Relaxed structures: CrPt2Cd

In CrPt2Cd, every Cr atom was replaced by Mn, Mo or W. Each began in the structure of CrPt2Cd, and the atoms and the lattice relaxed within its symmetry.

CrPt2Cd (P4/mmm), spin-polarized, relaxed in LDA (our DFT code):
{"group": "P4/mmm", "cell": {"a": 2.75, "c": 7.728}, "sites": [["Cd", "1b", 0, 0, 0.5], ["Cr", "1a", 0, 0, 0], ["Pt", "2h", 0.5, 0.5, 0.2229]]}

CrPt2Cd (P4/mmm), spin-polarized, relaxed in HISS (our DFT code):
{"group": "P4/mmm", "cell": {"a": 2.854, "c": 7.758}, "sites": [["Cd", "1b", 0, 0, 0.5], ["Cr", "1a", 0, 0, 0], ["Pt", "2h", 0.5, 0.5, 0.2345]]}

MnPt2Cd (P4/mmm), spin-polarized, relaxed in PBEsol (VASP):
{"group": "P4/mmm", "cell": {"a": 2.838, "c": 7.621}, "sites": [["Cd", "1b", 0, 0, 0.5], ["Mn", "1a", 0, 0, 0], ["Pt", "2h", 0.5, 0.5, 0.2273]]}

MnPt2Cd (P4/mmm), spin-polarized, relaxed in LDA (our DFT code):
{"group": "P4/mmm", "cell": {"a": 2.798, "c": 7.564}, "sites": [["Cd", "1b", 0, 0, 0.5], ["Mn", "1a", 0, 0, 0], ["Pt", "2h", 0.5, 0.5, 0.2264]]}

MnPt2Cd (P4/mmm), spin-polarized, relaxed in HSE06 (our DFT code):
{"group": "P4/mmm", "cell": {"a": 2.926, "c": 7.542}, "sites": [["Cd", "1b", 0, 0, 0.5], ["Mn", "1a", 0, 0, 0], ["Pt", "2h", 0.5, 0.5, 0.2351]]}

MnPt2Cd (P4/mmm), spin-polarized, relaxed in HISS (our DFT code):
{"group": "P4/mmm", "cell": {"a": 2.935, "c": 7.489}, "sites": [["Cd", "1b", 0, 0, 0.5], ["Mn", "1a", 0, 0, 0], ["Pt", "2h", 0.5, 0.5, 0.237]]}

MoPt2Cd (P4/mmm), relaxed in PBEsol (VASP):
{"group": "P4/mmm", "cell": {"a": 2.798, "c": 8.087}, "sites": [["Cd", "1b", 0, 0, 0.5], ["Mo", "1a", 0, 0, 0], ["Pt", "2h", 0.5, 0.5, 0.2314]]}

MoPt2Cd (P4/mmm), relaxed in LDA (our DFT code):
{"group": "P4/mmm", "cell": {"a": 2.777, "c": 8.008}, "sites": [["Cd", "1b", 0, 0, 0.5], ["Mo", "1a", 0, 0, 0], ["Pt", "2h", 0.5, 0.5, 0.2331]]}

MoPt2Cd (P4/mmm), relaxed in HSE06 (our DFT code):
{"group": "P4/mmm", "cell": {"a": 2.798, "c": 8.146}, "sites": [["Cd", "1b", 0, 0, 0.5], ["Mo", "1a", 0, 0, 0], ["Pt", "2h", 0.5, 0.5, 0.2312]]}

MoPt2Cd (P4/mmm), relaxed in HISS (our DFT code):
{"group": "P4/mmm", "cell": {"a": 2.785, "c": 8.136}, "sites": [["Cd", "1b", 0, 0, 0.5], ["Mo", "1a", 0, 0, 0], ["Pt", "2h", 0.5, 0.5, 0.2319]]}

WPt2Cd (P4/mmm), relaxed in PBEsol (VASP):
{"group": "P4/mmm", "cell": {"a": 2.805, "c": 8.107}, "sites": [["Cd", "1b", 0, 0, 0.5], ["Pt", "2h", 0.5, 0.5, 0.2309], ["W", "1a", 0, 0, 0]]}

WPt2Cd (P4/mmm), relaxed in LDA (our DFT code):
{"group": "P4/mmm", "cell": {"a": 2.784, "c": 8.026}, "sites": [["Cd", "1b", 0, 0, 0.5], ["Pt", "2h", 0.5, 0.5, 0.2324], ["W", "1a", 0, 0, 0]]}

WPt2Cd (P4/mmm), relaxed in HSE06 (our DFT code):
{"group": "P4/mmm", "cell": {"a": 2.808, "c": 8.16}, "sites": [["Cd", "1b", 0, 0, 0.5], ["Pt", "2h", 0.5, 0.5, 0.2302], ["W", "1a", 0, 0, 0]]}

WPt2Cd (P4/mmm), relaxed in HISS (our DFT code):
{"group": "P4/mmm", "cell": {"a": 2.797, "c": 8.141}, "sites": [["Cd", "1b", 0, 0, 0.5], ["Pt", "2h", 0.5, 0.5, 0.2306], ["W", "1a", 0, 0, 0]]}

MoPt2Cd (P4/mmm), held on the lattice of CrPt2Cd, relaxed in r2SCAN (our DFT code):
{"group": "P4/mmm", "cell": {"a": 2.847, "c": 7.738}, "sites": [["Cd", "1b", 0, 0, 0.5], ["Mo", "1a", 0, 0, 0], ["Pt", "2h", 0.5, 0.5, 0.2355]]}

MoPt2Cd (P4/mmm), held on the lattice of CrPt2Cd, relaxed in PBEsol (VASP):
{"group": "P4/mmm", "cell": {"a": 2.788, "c": 7.776}, "sites": [["Cd", "1b", 0, 0, 0.5], ["Mo", "1a", 0, 0, 0], ["Pt", "2h", 0.5, 0.5, 0.2355]]}

MoPt2Cd (P4/mmm), held on the lattice of CrPt2Cd, relaxed in LDA (our DFT code):
{"group": "P4/mmm", "cell": {"a": 2.75, "c": 7.729}, "sites": [["Cd", "1b", 0, 0, 0.5], ["Mo", "1a", 0, 0, 0], ["Pt", "2h", 0.5, 0.5, 0.2373]]}

MoPt2Cd (P4/mmm), held on the lattice of CrPt2Cd, relaxed in HSE06 (our DFT code):
{"group": "P4/mmm", "cell": {"a": 2.852, "c": 7.782}, "sites": [["Cd", "1b", 0, 0, 0.5], ["Mo", "1a", 0, 0, 0], ["Pt", "2h", 0.5, 0.5, 0.2335]]}

MoPt2Cd (P4/mmm), held on the lattice of CrPt2Cd, relaxed in HISS (our DFT code):
{"group": "P4/mmm", "cell": {"a": 2.854, "c": 7.756}, "sites": [["Cd", "1b", 0, 0, 0.5], ["Mo", "1a", 0, 0, 0], ["Pt", "2h", 0.5, 0.5, 0.2337]]}
